Relaxed structures: La4MnOS6

In La4MnOS6, one O atom in 4 was replaced by N or F. All runs used one cell of 48 atoms, in which the atoms and the lattice relaxed.

La4MnOS6 (P63mc), spin-polarized, not the ground state, relaxed in r2SCAN:
{"group": "P6_3mc", "cell": {"a": 9.518, "c": 6.855}, "sites": [["La", "2b", "1/3", "2/3", 0.0002], ["La", "6c", 0.1976, 0.3951, 0.5329], ["Mn", "2a", 0, 0, 0.2203], ["O", "2b", "1/3", "2/3", 0.6544], ["S", "6c", 0.0613, 0.5306, 0.2549], ["S", "6c", 0.1231, 0.2462, 0.9322]]}

La4MnOS6 (P63mc), spin-polarized, not the ground state, relaxed in PBEsol:
{"group": "P6_3mc", "cell": {"a": 9.361, "c": 6.757}, "sites": [["La", "2b", "1/3", "2/3", 0.5017], ["La", "6c", 0.1969, 0.3938, 0.9674], ["Mn", "2a", 0, 0, 0.2701], ["O", "2b", "1/3", "2/3", 0.848], ["S", "6c", 0.0576, 0.5288, 0.2469], ["S", "6c", 0.1235, 0.2471, 0.5674]]}

La4MnOS6 (P63mc), spin-polarized, not the ground state, relaxed in r2SCAN+rVV10:
{"group": "P6_3mc", "cell": {"a": 9.473, "c": 6.821}, "sites": [["La", "2b", "1/3", "2/3", 0.5006], ["La", "6c", 0.1974, 0.3949, 0.9671], ["Mn", "2a", 0, 0, 0.2804], ["O", "2b", "1/3", "2/3", 0.8467], ["S", "6c", 0.0595, 0.5298, 0.2458], ["S", "6c", 0.1234, 0.2468, 0.5662]]}

La4MnOS6 (P63mc), spin-polarized, not the ground state, relaxed in HSE06:
{"group": "P6_3mc", "cell": {"a": 9.497, "c": 6.836}, "sites": [["La", "2b", "1/3", "2/3", 0.4986], ["La", "6c", 0.1978, 0.3957, 0.9669], ["Mn", "2a", 0, 0, 0.2868], ["O", "2b", "1/3", "2/3", 0.8441], ["S", "6c", 0.0618, 0.5309, 0.2441], ["S", "6c", 0.1235, 0.2471, 0.5675]]}

La4MnOS6 (P63mc), spin-polarized, not the ground state, relaxed in HSE12s:
{"group": "P6_3mc", "cell": {"a": 9.502, "c": 6.838}, "sites": [["La", "2b", "1/3", "2/3", 0.9987], ["La", "6c", 0.1981, 0.3962, 0.4666], ["Mn", "2a", 0, 0, 0.2902], ["O", "2b", "1/3", "2/3", 0.3439], ["S", "6c", 0.0618, 0.5309, 0.7439], ["S", "6c", 0.1238, 0.2476, 0.067]]}

N substituting for O in La4MnOS6 (P63mc), 1 in 4, spin-polarized, not the ground state, relaxed in r2SCAN:
{"group": "P3m1", "cell": {"a": 9.542, "c": 13.665}, "sites": [["La", "1b", "1/3", "2/3", 0.0008], ["La", "1b", "1/3", "2/3", 0.4976], ["La", "1c", "2/3", "1/3", 0.2504], ["La", "1c", "2/3", "1/3", 0.7507], ["La", "3d", 0.198, 0.396, 0.7658], ["La", "3d", 0.2006, 0.4013, 0.2679], ["La", "3d", 0.3956, 0.1978, 0.0169], ["La", "3d", 0.3964, 0.1982, 0.5169], ["Mn", "1a", 0, 0, 0.1117], ["Mn", "1a", 0, 0, 0.3571], ["Mn", "1a", 0, 0, 0.6053], ["Mn", "1a", 0, 0, 0.8568], ["N", "1b", "1/3", "2/3", 0.3277], ["O", "1b", "1/3", "2/3", 0.8271], ["O", "1c", "2/3", "1/3", 0.0762], ["O", "1c", "2/3", "1/3", 0.5782], ["S", "3d", 0.0579, 0.529, 0.6282], ["S", "3d", 0.0581, 0.529, 0.1251], ["S", "3d", 0.1209, 0.2419, 0.4684], ["S", "3d", 0.1211, 0.2422, 0.9652], ["S", "3d", 0.2415, 0.1207, 0.7172], ["S", "3d", 0.2434, 0.1217, 0.2166], ["S", "3d", 0.5306, 0.0611, 0.8771], ["S", "3d", 0.5327, 0.0654, 0.3782]]}

N substituting for O in La4MnOS6 (P63mc), 1 in 4, spin-polarized, not the ground state, relaxed in PBEsol:
{"group": "P3m1", "cell": {"a": 9.39, "c": 13.444}, "sites": [["La", "1b", "1/3", "2/3", 0.0005], ["La", "1b", "1/3", "2/3", 0.4975], ["La", "1c", "2/3", "1/3", 0.2498], ["La", "1c", "2/3", "1/3", 0.7499], ["La", "3d", 0.1974, 0.3947, 0.7659], ["La", "3d", 0.1998, 0.3996, 0.2678], ["La", "3d", 0.3943, 0.1972, 0.017], ["La", "3d", 0.3953, 0.1977, 0.5165], ["Mn", "1a", 0, 0, 0.1145], ["Mn", "1a", 0, 0, 0.3597], ["Mn", "1a", 0, 0, 0.6078], ["Mn", "1a", 0, 0, 0.8597], ["N", "1b", "1/3", "2/3", 0.3269], ["O", "1b", "1/3", "2/3", 0.8263], ["O", "1c", "2/3", "1/3", 0.0751], ["O", "1c", "2/3", "1/3", 0.577], ["S", "3d", 0.0541, 0.527, 0.6276], ["S", "3d", 0.0544, 0.5272, 0.1248], ["S", "3d", 0.1207, 0.2414, 0.4686], ["S", "3d", 0.1211, 0.2422, 0.9656], ["S", "3d", 0.2411, 0.1205, 0.7171], ["S", "3d", 0.2429, 0.1214, 0.2172], ["S", "3d", 0.5287, 0.0573, 0.8764], ["S", "3d", 0.5307, 0.0615, 0.3774]]}

N substituting for O in La4MnOS6 (P63mc), 1 in 4, spin-polarized, not the ground state, relaxed in r2SCAN+rVV10:
{"group": "P3m1", "cell": {"a": 9.497, "c": 13.597}, "sites": [["La", "1b", "1/3", "2/3", 0.0004], ["La", "1b", "1/3", "2/3", 0.4973], ["La", "1c", "2/3", "1/3", 0.2498], ["La", "1c", "2/3", "1/3", 0.7501], ["La", "3d", 0.1978, 0.3957, 0.7657], ["La", "3d", 0.2003, 0.4007, 0.2678], ["La", "3d", 0.3953, 0.1977, 0.0167], ["La", "3d", 0.3961, 0.1981, 0.5167], ["Mn", "1a", 0, 0, 0.1114], ["Mn", "1a", 0, 0, 0.3571], ["Mn", "1a", 0, 0, 0.6055], ["Mn", "1a", 0, 0, 0.8568], ["N", "1b", "1/3", "2/3", 0.3272], ["O", "1b", "1/3", "2/3", 0.8266], ["O", "1c", "2/3", "1/3", 0.0754], ["O", "1c", "2/3", "1/3", 0.5775], ["S", "3d", 0.0561, 0.528, 0.6278], ["S", "3d", 0.0563, 0.5282, 0.1249], ["S", "3d", 0.1215, 0.243, 0.4691], ["S", "3d", 0.1215, 0.2431, 0.9662], ["S", "3d", 0.2426, 0.1213, 0.7182], ["S", "3d", 0.2442, 0.1221, 0.2174], ["S", "3d", 0.5296, 0.0593, 0.8767], ["S", "3d", 0.5319, 0.0638, 0.3777]]}

N substituting for O in La4MnOS6 (P63mc), 1 in 4, spin-polarized, not the ground state, relaxed in HSE12s:
{"group": "P3m1", "cell": {"a": 9.527, "c": 13.59}, "sites": [["La", "1b", "1/3", "2/3", 0.4963], ["La", "1b", "1/3", "2/3", 0.9998], ["La", "1c", "2/3", "1/3", 0.2499], ["La", "1c", "2/3", "1/3", 0.7496], ["La", "3d", 0.1978, 0.3956, 0.7662], ["La", "3d", 0.2003, 0.4006, 0.2676], ["La", "3d", 0.3954, 0.1977, 0.0177], ["La", "3d", 0.3961, 0.198, 0.5171], ["Mn", "1a", 0, 0, 0.1083], ["Mn", "1a", 0, 0, 0.3549], ["Mn", "1a", 0, 0, 0.6039], ["Mn", "1a", 0, 0, 0.8553], ["N", "1b", "1/3", "2/3", 0.327], ["O", "1b", "1/3", "2/3", 0.8269], ["O", "1c", "2/3", "1/3", 0.0761], ["O", "1c", "2/3", "1/3", 0.5781], ["S", "3d", 0.0564, 0.5282, 0.6282], ["S", "3d", 0.0567, 0.5283, 0.1246], ["S", "3d", 0.1236, 0.2472, 0.4691], ["S", "3d", 0.1238, 0.2476, 0.9666], ["S", "3d", 0.2471, 0.1235, 0.7182], ["S", "3d", 0.2492, 0.1246, 0.2175], ["S", "3d", 0.5296, 0.0593, 0.877], ["S", "3d", 0.532, 0.064, 0.3783]]}

F substituting for O in La4MnOS6 (P63mc), 1 in 4, spin-polarized, not the ground state, relaxed in r2SCAN:
{"group": "P3m1", "cell": {"a": 9.512, "c": 13.708}, "sites": [["F", "1b", "1/3", "2/3", 0.3271], ["La", "1b", "1/3", "2/3", 0.0011], ["La", "1b", "1/3", "2/3", 0.5079], ["La", "1c", "2/3", "1/3", 0.2506], ["La", "1c", "2/3", "1/3", 0.7499], ["La", "3d", 0.1909, 0.3817, 0.2633], ["La", "3d", 0.1967, 0.3935, 0.7698], ["La", "3d", 0.3933, 0.1967, 0.5178], ["La", "3d", 0.3949, 0.1975, 0.0157], ["Mn", "1a", 0, 0, 0.095], ["Mn", "1a", 0, 0, 0.3637], ["Mn", "1a", 0, 0, 0.6112], ["Mn", "1a", 0, 0, 0.8506], ["O", "1b", "1/3", "2/3", 0.829], ["O", "1c", "2/3", "1/3", 0.0785], ["O", "1c", "2/3", "1/3", 0.5768], ["S", "3d", 0.0622, 0.5311, 0.6289], ["S", "3d", 0.0632, 0.5316, 0.1302], ["S", "3d", 0.1228, 0.2456, 0.9674], ["S", "3d", 0.124, 0.248, 0.4645], ["S", "3d", 0.2446, 0.1223, 0.2134], ["S", "3d", 0.2473, 0.1236, 0.7166], ["S", "3d", 0.5284, 0.0567, 0.3772], ["S", "3d", 0.5304, 0.0608, 0.8782]]}

F substituting for O in La4MnOS6 (P63mc), 1 in 4, spin-polarized, not the ground state, relaxed in PBEsol:
{"group": "P3m1", "cell": {"a": 9.361, "c": 13.49}, "sites": [["F", "1b", "1/3", "2/3", 0.326], ["La", "1b", "1/3", "2/3", 0.0004], ["La", "1b", "1/3", "2/3", 0.5068], ["La", "1c", "2/3", "1/3", 0.2502], ["La", "1c", "2/3", "1/3", 0.7493], ["La", "3d", 0.1906, 0.3812, 0.2633], ["La", "3d", 0.1962, 0.3924, 0.7697], ["La", "3d", 0.3921, 0.196, 0.5175], ["La", "3d", 0.3939, 0.197, 0.0162], ["Mn", "1a", 0, 0, 0.0934], ["Mn", "1a", 0, 0, 0.3655], ["Mn", "1a", 0, 0, 0.6167], ["Mn", "1a", 0, 0, 0.8553], ["O", "1b", "1/3", "2/3", 0.8278], ["O", "1c", "2/3", "1/3", 0.0779], ["O", "1c", "2/3", "1/3", 0.5756], ["S", "3d", 0.0585, 0.5293, 0.6282], ["S", "3d", 0.0592, 0.5296, 0.1291], ["S", "3d", 0.1228, 0.2455, 0.9679], ["S", "3d", 0.124, 0.2481, 0.465], ["S", "3d", 0.2436, 0.1218, 0.2137], ["S", "3d", 0.2478, 0.1239, 0.7173], ["S", "3d", 0.5263, 0.0526, 0.3766], ["S", "3d", 0.5287, 0.0573, 0.8774]]}

F substituting for O in La4MnOS6 (P63mc), 1 in 4, spin-polarized, not the ground state, relaxed in r2SCAN+rVV10:
{"group": "P3m1", "cell": {"a": 9.466, "c": 13.642}, "sites": [["F", "1b", "1/3", "2/3", 0.3264], ["La", "1b", "1/3", "2/3", 0.0004], ["La", "1b", "1/3", "2/3", 0.5072], ["La", "1c", "2/3", "1/3", 0.2502], ["La", "1c", "2/3", "1/3", 0.7494], ["La", "3d", 0.1911, 0.3822, 0.2633], ["La", "3d", 0.1966, 0.3932, 0.7697], ["La", "3d", 0.393, 0.1965, 0.5176], ["La", "3d", 0.3946, 0.1973, 0.0158], ["Mn", "1a", 0, 0, 0.0949], ["Mn", "1a", 0, 0, 0.3622], ["Mn", "1a", 0, 0, 0.6119], ["Mn", "1a", 0, 0, 0.8523], ["O", "1b", "1/3", "2/3", 0.8282], ["O", "1c", "2/3", "1/3", 0.0781], ["O", "1c", "2/3", "1/3", 0.576], ["S", "3d", 0.0606, 0.5303, 0.6285], ["S", "3d", 0.0614, 0.5307, 0.1296], ["S", "3d", 0.1233, 0.2467, 0.9684], ["S", "3d", 0.1242, 0.2485, 0.4651], ["S", "3d", 0.2454, 0.1227, 0.2146], ["S", "3d", 0.2481, 0.1241, 0.7172], ["S", "3d", 0.5273, 0.0545, 0.3768], ["S", "3d", 0.5296, 0.0593, 0.8778]]}

F substituting for O in La4MnOS6 (P63mc), 1 in 4, spin-polarized, not the ground state, relaxed in HSE06:
{"group": "P3m1", "cell": {"a": 9.487, "c": 13.688}, "sites": [["F", "1b", "1/3", "2/3", 0.3284], ["La", "1b", "1/3", "2/3", 0.0015], ["La", "1b", "1/3", "2/3", 0.5091], ["La", "1c", "2/3", "1/3", 0.2511], ["La", "1c", "2/3", "1/3", 0.7501], ["La", "3d", 0.1912, 0.3823, 0.2628], ["La", "3d", 0.1968, 0.3936, 0.7705], ["La", "3d", 0.3936, 0.1968, 0.5178], ["La", "3d", 0.3954, 0.1977, 0.0157], ["Mn", "1a", 0, 0, 0.0914], ["Mn", "1a", 0, 0, 0.359], ["Mn", "1a", 0, 0, 0.6102], ["Mn", "1a", 0, 0, 0.8481], ["O", "1b", "1/3", "2/3", 0.8301], ["O", "1c", "2/3", "1/3", 0.0791], ["O", "1c", "2/3", "1/3", 0.5774], ["S", "3d", 0.0628, 0.5314, 0.6296], ["S", "3d", 0.0633, 0.5317, 0.1306], ["S", "3d", 0.1236, 0.2472, 0.9681], ["S", "3d", 0.1243, 0.2487, 0.4636], ["S", "3d", 0.245, 0.1225, 0.214], ["S", "3d", 0.2486, 0.1243, 0.7162], ["S", "3d", 0.5287, 0.0574, 0.3775], ["S", "3d", 0.5307, 0.0614, 0.8785]]}
